Relaxed structures: In2TeSe

In In2TeSe, every In atom was replaced by Al or Ga. Each began in the structure of In2TeSe, and the atoms and the lattice relaxed within its symmetry.

In2TeSe (P3m1), relaxed in LDA (GPAW):
{"group": "P3m1", "cell": {"a": 4.119, "c": 16.549}, "sites": [["In", "1b", "1/3", "2/3", 0.4307], ["In", "1b", "1/3", "2/3", 0.5959], ["In", "1c", "2/3", "1/3", 0.0691], ["In", "1c", "2/3", "1/3", 0.9039], ["Se", "1a", 0, 0, 0.833], ["Se", "1c", "2/3", "1/3", 0.6671], ["Te", "1a", 0, 0, 0.1565], ["Te", "1c", "2/3", "1/3", 0.3438]]}

Al2TeSe (P3m1), relaxed in LDA (GPAW):
{"group": "P3m1", "cell": {"a": 3.869, "c": 16.447}, "sites": [["Al", "1b", "1/3", "2/3", 0.4353], ["Al", "1b", "1/3", "2/3", 0.5903], ["Al", "1c", "2/3", "1/3", 0.0646], ["Al", "1c", "2/3", "1/3", 0.9097], ["Se", "1a", 0, 0, 0.8439], ["Se", "1c", "2/3", "1/3", 0.6562], ["Te", "1a", 0, 0, 0.1471], ["Te", "1c", "2/3", "1/3", 0.3529]]}

Ga2TeSe (P3m1), relaxed in LDA (GPAW):
{"group": "P3m1", "cell": {"a": 3.883, "c": 15.954}, "sites": [["Ga", "1b", "1/3", "2/3", 0.4372], ["Ga", "1b", "1/3", "2/3", 0.5883], ["Ga", "1c", "2/3", "1/3", 0.0628], ["Ga", "1c", "2/3", "1/3", 0.9117], ["Se", "1a", 0, 0, 0.8431], ["Se", "1c", "2/3", "1/3", 0.6568], ["Te", "1a", 0, 0, 0.1459], ["Te", "1c", "2/3", "1/3", 0.3542]]}
